Relaxed structures: Zn4SnSiO8

In Zn4SnSiO8, one Zn atom in 8 was replaced by Li, Ga or In. All runs used one cell of 28 atoms, in which the atoms and the lattice relaxed.

Li substituting for Zn in Zn4SnSiO8 (I-4), 1 in 8, spin-polarized, relaxed in PBEsol:
28
Lattice="3.7375 5.6158 -0.0053 4.1499 -2.7785 5.0555 4.1811 -2.7897 -5.0875" pbc="T T T"
O 6.24 -1.424 -3.854
O 8.666 1.397 -3.453
Zn 7.018 2.494 -3.089
Zn 6.122 -0.914 -1.981
O 4.442 0.147 -1.69
O 7.855 -0.221 -1.499
O 1.832 -0.305 -1.423
O 6.463 2.47 -1.241
O 5.785 -2.587 -1.077
O 3.469 3.03 -1.004
Zn 7.122 -3.885 -0.571
Zn 4.814 1.725 -0.568
Sn 4.185 -2.798 0.017
Sn 10.15 -2.681 -0.003
Zn 2.041 -0.43 0.545
Li 8.036 -0.408 0.555
O 3.771 -1.147 0.973
O 9.741 -1.094 1.007
O 8.151 1.345 1.235
O 7.41 -4.004 1.409
O 5.115 1.597 1.405
O 6.733 -1.454 1.641
Zn 5.21 -0.304 1.97
Si 7.169 -2.767 2.504
Si 4.876 2.826 2.508
Zn 7.953 1.864 3.05
O 6.3 2.952 3.369
O 4.571 -0.344 3.801

Ga substituting for Zn in Zn4SnSiO8 (I-4), 1 in 8, relaxed in PBEsol:
28
Lattice="3.7716 5.6327 0.0246 4.2766 -2.8191 5.0673 4.207 -2.8168 -5.0079" pbc="T T T"
O 6.356 -1.491 -3.73
O 8.724 1.343 -3.279
Zn 7.109 2.503 -3.048
Si 3.071 0.004 -2.509
Si 9.187 -0.006 -2.433
Zn 6.136 -0.933 -1.902
O 4.471 0.148 -1.639
O 1.827 -0.213 -1.436
O 7.982 -0.293 -1.271
O 6.522 2.417 -1.218
O 3.553 3.067 -0.982
O 5.908 -2.573 -0.928
Zn 7.245 -3.897 -0.524
Zn 4.864 1.737 -0.498
Sn 1.886 2.776 -0.006
Sn 7.98 2.797 0.025
Zn 2.08 -0.481 0.577
Ga 8.255 -0.467 0.623
O 3.804 -1.233 1.047
O 9.912 -1.176 1.025
O 8.219 1.261 1.273
O 7.535 -4.039 1.461
O 5.175 1.59 1.476
O 6.98 -1.422 1.663
Zn 5.23 -0.326 1.971
Zn 8.087 1.904 3.138
O 6.392 2.944 3.428
O 4.691 -0.351 3.817

In substituting for Zn in Zn4SnSiO8 (I-4), 1 in 8, relaxed in PBEsol:
28
Lattice="3.7186 5.5472 -0.1986 4.1651 -2.9406 5.2165 4.2724 -2.6567 -5.1489" pbc="T T T"
O 6.26 -1.482 -4.013
O 8.774 1.487 -3.559
Zn 7.085 2.552 -3.292
Si 3.002 0.049 -2.549
Zn 6.039 -0.91 -2.216
O 7.859 -0.143 -1.733
O 4.43 0.142 -1.71
O 1.773 -0.222 -1.475
O 6.608 2.549 -1.416
O 3.672 3.109 -1.067
O 6.179 -2.214 -0.734
Zn 5.011 1.737 -0.694
Zn 7.277 -3.885 -0.515
Sn 2.025 2.661 -0.126
Sn 4.407 -2.834 0.033
In 7.967 -0.844 0.273
Zn 2.051 -0.653 0.449
O 9.863 -1.378 1.003
O 3.73 -1.347 1.122
O 8.055 1.132 1.051
O 5.068 1.518 1.308
O 7.381 -4.052 1.498
O 6.74 -1.475 1.912
Zn 5.044 -0.318 2.053
Si 4.874 2.751 2.393
Zn 7.891 1.664 2.911
O 6.25 2.789 3.332
O 4.572 -0.258 3.958
